Relaxed structures: Fe14CoPt

One point defect at a time was put into Fe14CoPt: Fe vacancy (site 1 of 3); Fe vacancy (site 2 of 3). The perfect cell has 32 atoms. Its lattice was held, and the atoms relaxed.

A neutral Fe vacancy (site 1 of 3) in Fe14CoPt (Pm-3m), 32-atom cell, spin-polarized, relaxed in r2SCAN:
{"group": "I4/mmm", "cell": {"a": 8.151, "c": 11.528}, "sites": [["Co", "4c", 0, 0.5, 0], ["Fe", "2b", 0, 0, 0.5], ["Fe", "4d", 0, 0.5, 0.25], ["Fe", "8f", 0.25, 0.25, 0.25], ["Fe", "8h", 0.2465, 0.2465, 0.5], ["Fe", "16n", 0, 0.2468, 0.1172], ["Fe", "16n", 0, 0.2575, 0.377], ["Pt", "4e", 0, 0, 0.2519]]}

A neutral Fe vacancy (site 1 of 3) in Fe14CoPt (Pm-3m), 32-atom cell, spin-polarized, relaxed in PBEsol:
{"group": "I4/mmm", "cell": {"a": 8.017, "c": 11.338}, "sites": [["Co", "4c", 0, 0.5, 0], ["Fe", "2b", 0, 0, 0.5], ["Fe", "4d", 0, 0.5, 0.25], ["Fe", "8f", 0.25, 0.25, 0.25], ["Fe", "8h", 0.2482, 0.2482, 0.5], ["Fe", "16n", 0, 0.2499, 0.1185], ["Fe", "16n", 0, 0.2571, 0.3776], ["Pt", "4e", 0, 0, 0.251]]}

A neutral Fe vacancy (site 2 of 3) in Fe14CoPt (Pm-3m), 32-atom cell, spin-polarized, relaxed in r2SCAN (doubtful: the result may have an error that comes from the set-up or the analysis):
{"group": "R3m", "cell": {"a": 8.151, "c": 19.967}, "sites": [["Co", "3a", 0, 0, 0.2509], ["Co", "3a", 0, 0, 0.7481], ["Fe", "3a", 0, 0, 0.1274], ["Fe", "3a", 0, 0, 0.3737], ["Fe", "3a", 0, 0, 0.8708], ["Fe", "9b", 0.0007, 0.5004, 0.5007], ["Fe", "9b", 0.0059, 0.503, 0.3774], ["Fe", "9b", 0.0085, 0.5043, 0.8743], ["Fe", "9b", 0.0133, 0.5067, 0.2517], ["Fe", "9b", 0.1671, 0.3343, 0.0827], ["Fe", "9b", 0.1709, 0.3418, 0.4572], ["Fe", "9b", 0.171, 0.342, 0.9575], ["Fe", "9b", 0.1734, 0.3468, 0.3319], ["Pt", "3a", 0, 0, 0.5027], ["Pt", "3a", 0, 0, 0.9985]]}

A neutral Fe vacancy (site 2 of 3) in Fe14CoPt (Pm-3m), 32-atom cell, spin-polarized, relaxed in PBEsol (doubtful: the result may have an error that comes from the set-up or the analysis):
{"group": "R3m", "cell": {"a": 8.017, "c": 19.638}, "sites": [["Co", "3a", 0, 0, 0.25], ["Co", "3a", 0, 0, 0.7478], ["Fe", "3a", 0, 0, 0.1279], ["Fe", "3a", 0, 0, 0.3738], ["Fe", "3a", 0, 0, 0.8716], ["Fe", "9b", 0.001, 0.5005, 0.5001], ["Fe", "9b", 0.0058, 0.5029, 0.2507], ["Fe", "9b", 0.0083, 0.5042, 0.3765], ["Fe", "9b", 0.0083, 0.5042, 0.8753], ["Fe", "9b", 0.1669, 0.3337, 0.0831], ["Fe", "9b", 0.1703, 0.3407, 0.3322], ["Fe", "9b", 0.1704, 0.3408, 0.4571], ["Fe", "9b", 0.1708, 0.3416, 0.9574], ["Pt", "3a", 0, 0, 0.5037], ["Pt", "3a", 0, 0, 0.9999]]}
